Relaxed structures: TiPt3

In TiPt3, one Pt atom in 24 was replaced by Ge or Pb. All runs used one cell of 32 atoms, in which the atoms and the lattice relaxed.

TiPt3 (Pm-3m), relaxed in HSE03:
{"group": "Pm-3m", "cell": {"a": 3.912}, "sites": [["Pt", "3c", 0, 0.5, 0.5], ["Ti", "1a", 0, 0, 0]]}

Ge substituting for Pt in TiPt3 (Pm-3m), 1 in 24, relaxed in r2SCAN:
{"group": "P4/mmm", "cell": {"a": 7.862, "c": 7.816}, "sites": [["Ge", "1a", 0, 0, 0], ["Pt", "1b", 0, 0, 0.5], ["Pt", "1c", 0.5, 0.5, 0], ["Pt", "1d", 0.5, 0.5, 0.5], ["Pt", "2e", 0, 0.5, 0.5], ["Pt", "2f", 0, 0.5, 0], ["Pt", "8s", 0, 0.2499, 0.246], ["Pt", "8t", 0.2498, 0.5, 0.2509], ["Ti", "4j", 0.2557, 0.2557, 0], ["Ti", "4k", 0.2492, 0.2492, 0.5]]}

Ge substituting for Pt in TiPt3 (Pm-3m), 1 in 24, relaxed in PBEsol:
{"group": "P4/mmm", "cell": {"a": 7.815, "c": 7.782}, "sites": [["Ge", "1a", 0, 0, 0], ["Pt", "1b", 0, 0, 0.5], ["Pt", "1c", 0.5, 0.5, 0], ["Pt", "1d", 0.5, 0.5, 0.5], ["Pt", "2e", 0, 0.5, 0.5], ["Pt", "2f", 0, 0.5, 0], ["Pt", "8s", 0, 0.2503, 0.2468], ["Pt", "8t", 0.2498, 0.5, 0.2508], ["Ti", "4j", 0.255, 0.255, 0], ["Ti", "4k", 0.2492, 0.2492, 0.5]]}

Ge substituting for Pt in TiPt3 (Pm-3m), 1 in 24, relaxed in HSE06:
{"group": "P4/mmm", "cell": {"a": 7.847, "c": 7.773}, "sites": [["Ge", "1a", 0, 0, 0], ["Pt", "1b", 0, 0, 0.5], ["Pt", "1c", 0.5, 0.5, 0], ["Pt", "1d", 0.5, 0.5, 0.5], ["Pt", "2e", 0, 0.5, 0.5], ["Pt", "2f", 0, 0.5, 0], ["Pt", "8s", 0, 0.2502, 0.2442], ["Pt", "8t", 0.2497, 0.5, 0.2512], ["Ti", "4j", 0.2566, 0.2566, 0], ["Ti", "4k", 0.2483, 0.2483, 0.5]]}

Ge substituting for Pt in TiPt3 (Pm-3m), 1 in 24, relaxed in HSE03:
{"group": "P4/mmm", "cell": {"a": 7.85, "c": 7.787}, "sites": [["Ge", "1a", 0, 0, 0], ["Pt", "1b", 0, 0, 0.5], ["Pt", "1c", 0.5, 0.5, 0], ["Pt", "1d", 0.5, 0.5, 0.5], ["Pt", "2e", 0, 0.5, 0.5], ["Pt", "2f", 0, 0.5, 0], ["Pt", "8s", 0, 0.2499, 0.2448], ["Pt", "8t", 0.2497, 0.5, 0.2511], ["Ti", "4j", 0.2566, 0.2566, 0], ["Ti", "4k", 0.2487, 0.2487, 0.5]]}

Pb substituting for Pt in TiPt3 (Pm-3m), 1 in 24, relaxed in r2SCAN:
{"group": "P4/mmm", "cell": {"a": 7.909, "c": 7.855}, "sites": [["Pb", "1a", 0, 0, 0], ["Pt", "1b", 0, 0, 0.5], ["Pt", "1c", 0.5, 0.5, 0], ["Pt", "1d", 0.5, 0.5, 0.5], ["Pt", "2e", 0, 0.5, 0.5], ["Pt", "2f", 0, 0.5, 0], ["Pt", "8s", 0, 0.2549, 0.2536], ["Pt", "8t", 0.2503, 0.5, 0.2507], ["Ti", "4j", 0.2622, 0.2622, 0], ["Ti", "4k", 0.2487, 0.2487, 0.5]]}

Pb substituting for Pt in TiPt3 (Pm-3m), 1 in 24, relaxed in PBEsol:
{"group": "P4/mmm", "cell": {"a": 7.861, "c": 7.818}, "sites": [["Pb", "1a", 0, 0, 0], ["Pt", "1b", 0, 0, 0.5], ["Pt", "1c", 0.5, 0.5, 0], ["Pt", "1d", 0.5, 0.5, 0.5], ["Pt", "2e", 0, 0.5, 0.5], ["Pt", "2f", 0, 0.5, 0], ["Pt", "8s", 0, 0.2551, 0.2538], ["Pt", "8t", 0.2504, 0.5, 0.2506], ["Ti", "4j", 0.2614, 0.2614, 0], ["Ti", "4k", 0.2488, 0.2488, 0.5]]}

Pb substituting for Pt in TiPt3 (Pm-3m), 1 in 24, relaxed in HSE06:
{"group": "P4/mmm", "cell": {"a": 7.89, "c": 7.819}, "sites": [["Pb", "1a", 0, 0, 0], ["Pt", "1b", 0, 0, 0.5], ["Pt", "1c", 0.5, 0.5, 0], ["Pt", "1d", 0.5, 0.5, 0.5], ["Pt", "2e", 0, 0.5, 0.5], ["Pt", "2f", 0, 0.5, 0], ["Pt", "8s", 0, 0.2548, 0.2528], ["Pt", "8t", 0.2501, 0.5, 0.2506], ["Ti", "4j", 0.263, 0.263, 0], ["Ti", "4k", 0.2481, 0.2481, 0.5]]}

Pb substituting for Pt in TiPt3 (Pm-3m), 1 in 24, relaxed in HSE03:
{"group": "P4/mmm", "cell": {"a": 7.895, "c": 7.828}, "sites": [["Pb", "1a", 0, 0, 0], ["Pt", "1b", 0, 0, 0.5], ["Pt", "1c", 0.5, 0.5, 0], ["Pt", "1d", 0.5, 0.5, 0.5], ["Pt", "2e", 0, 0.5, 0.5], ["Pt", "2f", 0, 0.5, 0], ["Pt", "8s", 0, 0.2547, 0.2531], ["Pt", "8t", 0.2502, 0.5, 0.2507], ["Ti", "4j", 0.2629, 0.2629, 0], ["Ti", "4k", 0.2483, 0.2483, 0.5]]}
